Relaxed structures: Zr4C2SbAs

One point defect at a time was put into Zr4C2SbAs: Zr-on-As antisite; Zr vacancy (site 2 of 2); O interstitial. The perfect cell has 32 atoms. Its lattice was held, and the atoms relaxed.

Zr4C2SbAs (P-6m2), relaxed in PBEsol (VASP):
{"group": "P-6m2", "cell": {"a": 3.411, "c": 13.303}, "sites": [["As", "1f", "2/3", "1/3", 0.5], ["C", "2h", "1/3", "2/3", 0.2627], ["Sb", "1a", 0, 0, 0], ["Zr", "2g", 0, 0, 0.3566], ["Zr", "2i", "2/3", "1/3", 0.171]]}

A neutral Zr-on-As antisite in Zr4C2SbAs (P-6m2), 32-atom cell, relaxed in r2SCAN (VASP):
{"group": "Amm2", "cell": {"a": 13.284, "b": 6.929, "c": 12.001}, "sites": [["As", "2b", 0.5, 0, 0.8291], ["As", "4e", 0.5, 0.2412, 0.5785], ["C", "4c", 0.2545, 0, 0.6692], ["C", "4c", 0.258, 0, 0.1637], ["C", "8f", 0.2552, 0.2457, 0.9155], ["Sb", "2a", 0, 0, 0.4981], ["Sb", "2a", 0, 0, 0.9998], ["Sb", "4d", 0, 0.2489, 0.2492], ["Zr", "2b", 0.5, 0, 0.3744], ["Zr", "4c", 0.1661, 0, 0.8337], ["Zr", "4c", 0.1668, 0, 0.3316], ["Zr", "4c", 0.3412, 0, 0.5056], ["Zr", "4c", 0.3562, 0, 0.9976], ["Zr", "8f", 0.1651, 0.247, 0.0815], ["Zr", "8f", 0.35, 0.2477, 0.7461]]}

A neutral Zr-on-As antisite in Zr4C2SbAs (P-6m2), 32-atom cell, relaxed in PBEsol (VASP):
{"group": "Amm2", "cell": {"a": 13.303, "b": 6.823, "c": 11.817}, "sites": [["As", "2a", 0, 0, 0.3287], ["As", "4d", 0, 0.2411, 0.0793], ["C", "4c", 0.2418, 0, 0.6638], ["C", "4c", 0.2452, 0, 0.169], ["C", "8f", 0.244, 0.2462, 0.4156], ["Sb", "2b", 0.5, 0, 0.4997], ["Sb", "2b", 0.5, 0, 0.9983], ["Sb", "4e", 0.5, 0.2493, 0.7492], ["Zr", "2a", 0, 0, 0.8713], ["Zr", "4c", 0.1444, 0, 0.4979], ["Zr", "4c", 0.1581, 0, 0.0049], ["Zr", "4c", 0.3333, 0, 0.8316], ["Zr", "4c", 0.3335, 0, 0.3338], ["Zr", "8f", 0.1503, 0.248, 0.2467], ["Zr", "8f", 0.3343, 0.2475, 0.5818]]}

A neutral Zr vacancy (site 2 of 2) in Zr4C2SbAs (P-6m2), 32-atom cell, relaxed in r2SCAN (VASP):
{"group": "P3m1", "cell": {"a": 6.929, "c": 13.284}, "sites": [["As", "1a", 0, 0, 0.4976], ["As", "3d", 0.5037, 0.0074, 0.4998], ["C", "1c", "2/3", "1/3", 0.2598], ["C", "1c", "2/3", "1/3", 0.7361], ["C", "3d", 0.1676, 0.3352, 0.7363], ["C", "3d", 0.1771, 0.3542, 0.2684], ["Sb", "1b", "1/3", "2/3", 0.0035], ["Sb", "3d", 0.3254, 0.1627, 0.0008], ["Zr", "1a", 0, 0, 0.8282], ["Zr", "1b", "1/3", "2/3", 0.3642], ["Zr", "1b", "1/3", "2/3", 0.6395], ["Zr", "3d", 0.007, 0.5035, 0.1727], ["Zr", "3d", 0.3266, 0.1633, 0.3532], ["Zr", "3d", 0.3331, 0.1666, 0.6414], ["Zr", "3d", 0.5005, 0.001, 0.8275]]}

A neutral Zr vacancy (site 2 of 2) in Zr4C2SbAs (P-6m2), 32-atom cell, relaxed in PBEsol (VASP):
{"group": "P3m1", "cell": {"a": 6.823, "c": 13.303}, "sites": [["As", "1a", 0, 0, 0.4981], ["As", "3d", 0.504, 0.008, 0.4993], ["C", "1c", "2/3", "1/3", 0.2595], ["C", "1c", "2/3", "1/3", 0.7366], ["C", "3d", 0.1676, 0.3352, 0.7367], ["C", "3d", 0.1761, 0.3523, 0.2672], ["Sb", "1b", "1/3", "2/3", 0.0026], ["Sb", "3d", 0.3244, 0.1622, 0.0017], ["Zr", "1a", 0, 0, 0.8282], ["Zr", "1b", "1/3", "2/3", 0.3627], ["Zr", "1b", "1/3", "2/3", 0.6411], ["Zr", "3d", 0.0063, 0.5031, 0.1725], ["Zr", "3d", 0.327, 0.1635, 0.3521], ["Zr", "3d", 0.3329, 0.1664, 0.6429], ["Zr", "3d", 0.5005, 0.0009, 0.8278]]}

A neutral O interstitial in Zr4C2SbAs (P-6m2), 32-atom cell, relaxed in r2SCAN (VASP):
{"group": "P3m1", "cell": {"a": 6.929, "c": 13.284}, "sites": [["As", "1b", "1/3", "2/3", 0.5013], ["As", "3d", 0.3359, 0.168, 0.5004], ["C", "1a", 0, 0, 0.2867], ["C", "1a", 0, 0, 0.7367], ["C", "3d", 0.5013, 0.0026, 0.734], ["C", "3d", 0.5018, 0.0037, 0.2632], ["O", "1a", 0, 0, 0.1047], ["Sb", "1c", "2/3", "1/3", 0.999], ["Sb", "3d", 0.1813, 0.3627, 0.9931], ["Zr", "1b", "1/3", "2/3", 0.173], ["Zr", "1b", "1/3", "2/3", 0.8186], ["Zr", "1c", "2/3", "1/3", 0.3582], ["Zr", "1c", "2/3", "1/3", 0.6408], ["Zr", "3d", 0.1652, 0.3305, 0.6393], ["Zr", "3d", 0.1674, 0.3347, 0.3601], ["Zr", "3d", 0.3227, 0.1614, 0.1706], ["Zr", "3d", 0.3325, 0.1662, 0.8282]]}

A neutral O interstitial in Zr4C2SbAs (P-6m2), 32-atom cell, relaxed in PBEsol (VASP):
{"group": "P3m1", "cell": {"a": 6.823, "c": 13.303}, "sites": [["As", "1b", "1/3", "2/3", 0.5013], ["As", "3d", 0.3356, 0.1678, 0.5003], ["C", "1a", 0, 0, 0.2832], ["C", "1a", 0, 0, 0.7371], ["C", "3d", 0.5011, 0.0023, 0.7343], ["C", "3d", 0.5014, 0.0028, 0.263], ["O", "1a", 0, 0, 0.1021], ["Sb", "1c", "2/3", "1/3", 0.999], ["Sb", "3d", 0.1799, 0.3597, 0.9938], ["Zr", "1b", "1/3", "2/3", 0.1723], ["Zr", "1b", "1/3", "2/3", 0.8194], ["Zr", "1c", "2/3", "1/3", 0.3574], ["Zr", "1c", "2/3", "1/3", 0.642], ["Zr", "3d", 0.1653, 0.3306, 0.641], ["Zr", "3d", 0.1678, 0.3355, 0.3587], ["Zr", "3d", 0.3251, 0.1625, 0.1711], ["Zr", "3d", 0.3327, 0.1664, 0.8283]]}
